Relaxed structures: FeSe

Films of FeSe with (10-10) faces were cut to different thicknesses. Each has the bulk's composition, and bare surfaces. The in-plane lattice was held at the bulk's, and all atoms relaxed.

The (10-10) surface of FeSe (P63/mmc), 6.6 Å film, spin-polarized, relaxed in PBE (VASP):
8
Lattice="3.8271 0 0 0 5.0194 0 0 0 18.5239" pbc="T T F"
Se 0 1.255 6.386
Fe 1.914 0.121 7.632
Fe 1.914 2.389 7.632
Se 0 3.765 8.586
Se 1.914 1.255 9.938
Fe 0 2.63 10.892
Fe 0 4.899 10.892
Se 1.914 3.765 12.138

The (10-10) surface of FeSe (P63/mmc), 9.9 Å film, spin-polarized, relaxed in PBE (VASP):
12
Lattice="3.8271 0 0 0 5.0194 0 0 0 21.8383" pbc="T T F"
Se 0 1.255 6.433
Fe 1.914 0.118 7.658
Fe 1.914 2.392 7.658
Se 0 3.765 8.702
Se 1.914 1.255 9.906
Fe 0 0 10.919
Fe 0 2.51 10.919
Se 1.914 3.765 11.932
Se 0 1.255 13.137
Fe 1.914 2.627 14.18
Fe 1.914 4.902 14.18
Se 0 3.765 15.406

The (10-10) surface of FeSe (P63/mmc), 13.3 Å film, spin-polarized, relaxed in PBE (VASP):
16
Lattice="3.8271 0 0 0 5.0194 0 0 0 25.1527" pbc="T T F"
Se 0 1.255 6.406
Fe 1.914 0.118 7.64
Fe 1.914 2.392 7.64
Se 0 3.765 8.695
Se 1.914 1.255 9.901
Fe 0 2.525 10.92
Fe 0 5.004 10.92
Se 1.914 3.765 12.028
Se 0 1.255 13.125
Fe 1.914 0.015 14.233
Fe 1.914 2.495 14.233
Se 0 3.765 15.251
Se 1.914 1.255 16.458
Fe 0 2.628 17.512
Fe 0 4.901 17.512
Se 1.914 3.765 18.747
